Relaxed structures: La2Pd4As3P

One point defect at a time was put into La2Pd4As3P: Pd vacancy (site 2 of 3); As-on-Pd antisite (site 2 of 3); Pd vacancy (site 3 of 3). The perfect cell has 40 atoms. Its lattice was held, and the atoms relaxed.

La2Pd4As3P (P-4m2), relaxed in r2SCAN:
{"group": "P-4m2", "cell": {"a": 4.453, "c": 9.741}, "sites": [["As", "1c", 0.5, 0.5, 0.5], ["As", "2g", 0, 0.5, 0.8666], ["La", "2g", 0, 0.5, 0.2547], ["P", "1d", 0, 0, 0.5], ["Pd", "1a", 0, 0, 0], ["Pd", "1b", 0.5, 0.5, 0], ["Pd", "2g", 0, 0.5, 0.6095]]}

La2Pd4As3P (P-4m2), relaxed in PBEsol:
{"group": "P-4m2", "cell": {"a": 4.393, "c": 9.695}, "sites": [["As", "1c", 0.5, 0.5, 0.5], ["As", "2g", 0, 0.5, 0.8668], ["La", "2g", 0, 0.5, 0.2552], ["P", "1d", 0, 0, 0.5], ["Pd", "1a", 0, 0, 0], ["Pd", "1b", 0.5, 0.5, 0], ["Pd", "2g", 0, 0.5, 0.6117]]}

La2Pd4As3P (P-4m2), relaxed in r2SCAN+D3(BJ)-ATM:
{"group": "P-4m2", "cell": {"a": 4.434, "c": 9.713}, "sites": [["As", "1c", 0.5, 0.5, 0.5], ["As", "2g", 0, 0.5, 0.8664], ["La", "2g", 0, 0.5, 0.2547], ["P", "1d", 0, 0, 0.5], ["Pd", "1a", 0, 0, 0], ["Pd", "1b", 0.5, 0.5, 0], ["Pd", "2g", 0, 0.5, 0.61]]}

A neutral Pd vacancy (site 2 of 3) in La2Pd4As3P (P-4m2), 40-atom cell, relaxed in r2SCAN:
{"group": "I-4m2", "cell": {"a": 8.906, "c": 19.483}, "sites": [["As", "2c", 0, 0.5, 0.25], ["As", "2d", 0, 0.5, 0.75], ["As", "4e", 0, 0, 0.2505], ["As", "8i", 0, 0.248, 0.0662], ["As", "8i", 0, 0.2499, 0.5663], ["La", "8i", 0, 0.2462, 0.8749], ["La", "8i", 0, 0.2518, 0.3732], ["P", "8h", 0.2496, 0.2504, 0.75], ["Pd", "2b", 0, 0, 0.5], ["Pd", "4f", 0, 0.5, 0.0002], ["Pd", "8g", 0.2481, 0.2481, 0], ["Pd", "8i", 0, 0.2504, 0.1954], ["Pd", "8i", 0, 0.2505, 0.6949]]}

A neutral Pd vacancy (site 2 of 3) in La2Pd4As3P (P-4m2), 40-atom cell, relaxed in PBEsol:
{"group": "I-4m2", "cell": {"a": 8.786, "c": 19.39}, "sites": [["As", "2c", 0, 0.5, 0.25], ["As", "2d", 0, 0.5, 0.75], ["As", "4e", 0, 0, 0.2503], ["As", "8i", 0, 0.2454, 0.0655], ["As", "8i", 0, 0.2502, 0.5663], ["La", "8i", 0, 0.2469, 0.8743], ["La", "8i", 0, 0.2517, 0.3729], ["P", "8h", 0.2499, 0.2501, 0.75], ["Pd", "2b", 0, 0, 0.5], ["Pd", "4f", 0, 0.5, 0.0006], ["Pd", "8g", 0.249, 0.249, 0], ["Pd", "8i", 0, 0.2503, 0.6939], ["Pd", "8i", 0, 0.2504, 0.194]]}

A neutral Pd vacancy (site 2 of 3) in La2Pd4As3P (P-4m2), 40-atom cell, relaxed in r2SCAN+D3(BJ)-ATM:
{"group": "I-4m2", "cell": {"a": 8.869, "c": 19.425}, "sites": [["As", "2c", 0, 0.5, 0.25], ["As", "2d", 0, 0.5, 0.75], ["As", "4e", 0, 0, 0.2506], ["As", "8i", 0, 0.247, 0.0661], ["As", "8i", 0, 0.2499, 0.5664], ["La", "8i", 0, 0.2461, 0.875], ["La", "8i", 0, 0.2518, 0.3732], ["P", "8h", 0.2497, 0.2503, 0.75], ["Pd", "2b", 0, 0, 0.5], ["Pd", "4f", 0, 0.5, 0.0003], ["Pd", "8g", 0.2482, 0.2482, 0], ["Pd", "8i", 0, 0.2504, 0.1951], ["Pd", "8i", 0, 0.2505, 0.6947]]}

A neutral As-on-Pd antisite (site 2 of 3) in La2Pd4As3P (P-4m2), 40-atom cell, relaxed in r2SCAN:
40
Lattice="0 8.9064 0 -8.9064 0 0 4.4532 4.4532 9.7414" pbc="T T T"
Pd -2.103 6.683 0.026
Pd -2.047 2.229 0.106
As -2.362 4.467 1.303
As -2.362 8.899 1.303
As -6.84 4.65 1.351
As -6.84 8.715 1.351
La -4.421 2.229 2.53
La 0.016 2.229 2.49
La -4.46 6.683 2.47
La -0.093 6.683 2.512
Pd -6.684 4.464 3.817
Pd -2.236 4.46 3.818
Pd -6.684 8.901 3.817
Pd -2.236 8.906 3.818
As -6.679 2.229 4.862
P -0.019 4.448 4.873
P -4.465 4.453 4.882
As -2.246 6.683 4.898
As 2.223 6.683 4.878
P -4.465 8.912 4.882
P -0.019 8.917 4.873
As -2.217 11.136 4.88
Pd -0.004 6.683 5.919
Pd -4.455 11.136 5.946
Pd 0 11.136 5.943
Pd -4.473 6.683 5.951
La -2.257 4.447 7.254
La 2.241 4.406 7.258
La -2.257 8.918 7.254
La 2.241 8.959 7.258
As -4.509 6.683 8.424
As 0.373 6.683 8.372
As -4.37 11.136 8.461
As 0.103 11.136 8.459
Pd 4.323 4.49 9.733
Pd -0.27 4.568 9.706
As -1.827 6.683 9.711
Pd -0.27 8.797 9.706
Pd 4.323 8.875 9.733
Pd -2.064 11.136 9.726

A neutral As-on-Pd antisite (site 2 of 3) in La2Pd4As3P (P-4m2), 40-atom cell, relaxed in PBEsol:
40
Lattice="0 8.7862 0 -8.7862 0 0 4.3931 4.3931 9.6952" pbc="T T T"
Pd -2.079 6.592 0.021
Pd -2.036 2.199 0.1
As -2.329 4.409 1.284
As -6.734 4.584 1.349
As -6.734 8.6 1.349
As -2.329 8.776 1.284
La -4.374 2.199 2.518
La 0.015 2.199 2.485
La -4.399 6.592 2.464
La -0.083 6.592 2.504
Pd -6.593 4.401 3.786
Pd -2.207 4.396 3.767
Pd -6.593 8.784 3.786
Pd -2.207 8.789 3.767
P -0.019 4.387 4.849
P -0.019 8.798 4.849
As -2.189 2.199 4.853
As 2.197 2.199 4.851
P -4.4 4.392 4.858
As -2.216 6.592 4.858
As 2.193 6.592 4.86
P -4.4 8.792 4.858
Pd -4.407 6.592 5.94
Pd -0.011 6.592 5.908
Pd -4.39 10.986 5.94
Pd -0.002 10.986 5.943
La -2.215 4.389 7.207
La 2.208 4.352 7.223
La -2.215 8.796 7.207
La 2.208 8.833 7.223
As 0.348 6.592 8.333
As -4.433 6.592 8.387
As -4.312 10.986 8.423
As 0.103 10.986 8.431
Pd 4.287 4.426 9.693
Pd -0.244 4.509 9.671
As -1.896 6.592 9.687
Pd -0.244 8.676 9.671
Pd 4.287 8.759 9.693
Pd -2.061 10.986 9.658

A neutral As-on-Pd antisite (site 2 of 3) in La2Pd4As3P (P-4m2), 40-atom cell, relaxed in r2SCAN+D3(BJ)-ATM:
40
Lattice="0 8.8685 0 -8.8685 0 0 4.4343 4.4343 9.7127" pbc="T T T"
Pd -2.099 6.654 0.024
Pd -2.041 2.22 0.106
As -2.352 4.448 1.299
As -6.808 4.627 1.349
As -6.808 8.682 1.349
As -2.352 8.86 1.299
La -4.406 2.22 2.521
La 0.017 2.22 2.481
La -4.442 6.654 2.463
La -0.092 6.654 2.504
Pd -6.656 4.444 3.803
Pd -2.227 4.44 3.8
Pd -6.656 8.864 3.803
Pd -2.227 8.869 3.8
As -6.65 2.22 4.85
P -4.445 4.435 4.868
P -0.019 4.429 4.859
As -2.238 6.654 4.88
As 2.213 6.654 4.865
P -4.445 8.874 4.868
P -0.019 8.88 4.859
As -2.207 11.088 4.865
Pd -4.453 6.654 5.938
Pd -0.007 6.654 5.905
Pd -4.434 11.088 5.933
Pd 0.001 11.088 5.931
La -2.244 4.43 7.232
La 2.231 4.388 7.238
La -2.244 8.879 7.232
La 2.231 8.92 7.238
As 0.368 6.654 8.346
As -4.485 6.654 8.399
As -4.354 11.088 8.434
As 0.1 11.088 8.434
Pd -0.262 4.546 9.679
Pd 4.31 4.47 9.705
As -1.832 6.654 9.685
Pd -0.262 8.762 9.679
Pd 4.31 8.839 9.705
Pd -2.066 11.088 9.693

A neutral Pd vacancy (site 3 of 3) in La2Pd4As3P (P-4m2), 40-atom cell, relaxed in r2SCAN:
39
Lattice="0 8.9064 0 -8.9064 0 0 4.4532 4.4532 9.7414" pbc="T T T"
Pd -4.453 4.459 0.004
Pd -4.453 8.9 0.004
As -6.683 4.444 1.3
As -2.223 4.444 1.3
As -6.683 8.915 1.3
As -2.223 8.915 1.3
La -4.453 2.227 2.512
La 0 2.227 2.485
La -4.453 6.68 2.477
La 0 6.68 2.496
Pd -6.677 4.43 3.815
Pd -2.229 4.43 3.815
Pd -6.677 8.93 3.815
Pd -2.229 8.93 3.815
P -4.453 4.421 4.866
P 0 4.466 4.868
As -2.225 6.68 4.873
As 2.225 6.68 4.873
P -4.453 8.939 4.866
P 0 8.893 4.868
As -2.051 11.133 4.969
As 2.051 11.133 4.969
Pd -4.453 6.68 5.94
Pd 0 6.68 5.927
Pd -4.453 11.133 5.859
La -2.195 4.424 7.243
La 2.195 4.424 7.243
La -2.195 8.935 7.243
La 2.195 8.935 7.243
As -4.453 6.68 8.426
As 0 6.68 8.44
As -4.453 11.133 8.414
As 0 11.133 8.382
Pd -2.225 6.68 9.729
Pd 2.225 6.68 9.729
Pd -4.453 8.912 9.733
Pd -2.226 11.133 9.736
Pd 2.226 11.133 9.736
Pd -4.453 13.354 9.733

A neutral Pd vacancy (site 3 of 3) in La2Pd4As3P (P-4m2), 40-atom cell, relaxed in PBEsol:
39
Lattice="0 8.7862 0 -8.7862 0 0 4.3931 4.3931 9.6952" pbc="T T T"
As -6.592 4.385 1.292
As -2.195 4.385 1.292
As -6.592 8.794 1.292
As -2.195 8.794 1.292
La -4.393 2.197 2.508
La 0 2.197 2.456
La -4.393 6.59 2.477
La 0 6.59 2.491
Pd -6.591 4.359 3.78
Pd -2.195 4.359 3.78
Pd -6.591 8.82 3.78
Pd -2.195 8.82 3.78
P -4.393 4.357 4.838
As -2.19 6.59 4.841
As 2.19 6.59 4.841
P -4.393 8.822 4.838
P 0 4.377 4.865
P 0 8.802 4.865
As -1.971 10.983 4.976
As 1.971 10.983 4.976
Pd -4.393 6.59 5.921
Pd 0 6.59 5.925
Pd -4.393 10.983 5.854
La -2.175 4.375 7.208
La 2.175 4.375 7.208
La -2.175 8.805 7.208
La 2.175 8.805 7.208
As 0 10.983 8.307
As -4.393 6.59 8.386
As 0 6.59 8.407
As -4.393 10.983 8.373
Pd -2.193 6.59 9.681
Pd 2.193 6.59 9.681
Pd -4.393 8.796 9.684
Pd 0 8.804 9.693
Pd -2.187 10.983 9.685
Pd 2.187 10.983 9.685
Pd -4.393 13.169 9.684
Pd 0 13.161 9.693

A neutral Pd vacancy (site 3 of 3) in La2Pd4As3P (P-4m2), 40-atom cell, relaxed in r2SCAN+D3(BJ)-ATM:
39
Lattice="0 8.8685 0 -8.8685 0 0 4.4343 4.4343 9.7127" pbc="T T T"
Pd -4.434 4.444 0.004
Pd -4.434 8.859 0.004
As -6.655 4.425 1.298
As -2.214 4.425 1.298
As -6.655 8.877 1.298
As -2.214 8.877 1.298
La -4.434 2.217 2.505
La 0 2.217 2.47
La -4.434 6.651 2.471
La 0 6.651 2.489
Pd -6.649 4.407 3.801
Pd -2.219 4.407 3.801
Pd -6.649 8.896 3.801
Pd -2.219 8.896 3.801
P -4.434 4.401 4.85
P -4.434 8.902 4.85
P 0 4.435 4.862
As -2.213 6.651 4.856
As 2.213 6.651 4.856
P 0 8.868 4.862
As -2.023 11.086 4.964
As 2.023 11.086 4.964
Pd -4.434 11.086 5.845
Pd -4.434 6.651 5.921
Pd 0 6.651 5.914
La -2.187 4.407 7.223
La 2.187 4.407 7.223
La -2.187 8.896 7.223
La 2.187 8.896 7.223
As 0 11.086 8.343
As -4.434 6.651 8.398
As 0 6.651 8.415
As -4.434 11.086 8.386
Pd -2.216 6.651 9.699
Pd 2.216 6.651 9.699
Pd -4.434 8.874 9.703
Pd -2.214 11.086 9.707
Pd 2.214 11.086 9.707
Pd -4.434 13.297 9.703
